Relaxed structures: MgLi2SiS4

In MgLi2SiS4, a fraction x of the S atoms was replaced by Se. Every composition used one cell of 8 atoms with 4 of these sites, and the atoms and the lattice relaxed.

MgLi2SiS4 (I-42m), relaxed in optB88-vdW (SIESTA):
{"group": "I-42m", "cell": {"a": 5.442, "c": 11.003}, "sites": [["Li", "4d", 0, 0.5, 0.25], ["Mg", "2a", 0, 0, 0], ["S", "8i", 0.2243, 0.2243, 0.6201], ["Si", "2b", 0, 0, 0.5]]}

MgLi2SiSeS3 (Cm), relaxed in HSE06 (VASP):
{"group": "Cm", "cell": {"a": 7.759, "b": 7.673, "c": 6.748, "beta": 124.38}, "sites": [["Li", "4b", 0.0059, 0.2621, 0.5078], ["Mg", "2a", 0.0026, 0, 0.9933], ["S", "2a", 0.3868, 0, 0.2259], ["S", "4b", 0.3811, 0.2221, 0.7634], ["Se", "2a", 0.3454, 0.5, 0.244], ["Si", "2a", 0.4912, 0, 0.9942]]}

MgLi2SiSe2S2 (C2), relaxed in LDA (GPAW):
{"group": "C2", "cell": {"a": 12.246, "b": 5.476, "c": 5.461, "beta": 115.53}, "sites": [["Li", "4c", 0.2496, 0.4944, 0.2759], ["Mg", "2a", 0, 0.9909, 0], ["S", "4c", 0.116, 0.728, 0.3884], ["Se", "4c", 0.1267, 0.2763, 0.8496], ["Si", "2b", 0, 0.5117, 0.5]]}

MgLi2SiSe2S2 (C2), relaxed in r2SCAN (GPAW):
{"group": "C2", "cell": {"a": 12.527, "b": 5.55, "c": 5.534, "beta": 115.27}, "sites": [["Li", "4c", 0.2497, 0.4955, 0.2744], ["Mg", "2a", 0, 0.9891, 0], ["S", "4c", 0.1138, 0.7267, 0.3882], ["Se", "4c", 0.1232, 0.2773, 0.8462], ["Si", "2b", 0, 0.5118, 0.5]]}

MgLi2SiSe2S2 (C2), relaxed in optB88-vdW (SIESTA):
{"group": "C2", "cell": {"a": 12.516, "b": 5.592, "c": 5.58, "beta": 115.41}, "sites": [["Li", "4c", 0.2496, 0.4943, 0.2737], ["Mg", "2a", 0, 0.9902, 0], ["S", "4c", 0.1165, 0.7278, 0.3892], ["Se", "4c", 0.1259, 0.2766, 0.849], ["Si", "2b", 0, 0.5123, 0.5]]}

MgLi2SiSe3S (Cm), relaxed in PBEsol (VASP):
{"group": "Cm", "cell": {"a": 7.862, "b": 7.959, "c": 6.862, "beta": 124.2}, "sites": [["Li", "4b", 0.4988, 0.2368, 0.491], ["Mg", "2a", 0.008, 0, 0.0073], ["S", "2a", 0.3896, 0, 0.2322], ["Se", "2a", 0.348, 0.5, 0.254], ["Se", "4b", 0.3802, 0.2267, 0.7595], ["Si", "2a", 0.4964, 0, 0.0056]]}

MgLi2SiSe3S (Cm), relaxed in HSE06 (VASP):
{"group": "Cm", "cell": {"a": 7.875, "b": 7.967, "c": 6.907, "beta": 124.06}, "sites": [["Li", "4b", 0.4983, 0.2377, 0.4916], ["Mg", "2a", 0.0086, 0, 0.0065], ["S", "2a", 0.3897, 0, 0.2298], ["Se", "2a", 0.3458, 0.5, 0.2487], ["Se", "4b", 0.3813, 0.226, 0.7631], ["Si", "2a", 0.4967, 0, 0.0057]]}

MgLi2SiSe4 (I-42m), relaxed in PBEsol (VASP):
{"group": "I-42m", "cell": {"a": 5.668, "c": 11.507}, "sites": [["Li", "4d", 0, 0.5, 0.25], ["Mg", "2a", 0, 0, 0], ["Se", "8i", 0.226, 0.226, 0.6214], ["Si", "2b", 0, 0, 0.5]]}

MgLi2SiSe4 (I-42m), relaxed in LDA (GPAW):
{"group": "I-42m", "cell": {"a": 5.614, "c": 11.332}, "sites": [["Li", "4d", 0, 0.5, 0.25], ["Mg", "2a", 0, 0, 0], ["Se", "8i", 0.2268, 0.2268, 0.6224], ["Si", "2b", 0, 0, 0.5]]}

MgLi2SiSe4 (I-42m), relaxed in r2SCAN (GPAW):
{"group": "I-42m", "cell": {"a": 5.689, "c": 11.635}, "sites": [["Li", "4d", 0, 0.5, 0.25], ["Mg", "2a", 0, 0, 0], ["Se", "8i", 0.2258, 0.2258, 0.6195], ["Si", "2b", 0, 0, 0.5]]}

MgLi2SiSe4 (I-42m), relaxed in optB88-vdW (SIESTA):
{"group": "I-42m", "cell": {"a": 5.732, "c": 11.627}, "sites": [["Li", "4d", 0, 0.5, 0.25], ["Mg", "2a", 0, 0, 0], ["Se", "8i", 0.2269, 0.2269, 0.6221], ["Si", "2b", 0, 0, 0.5]]}
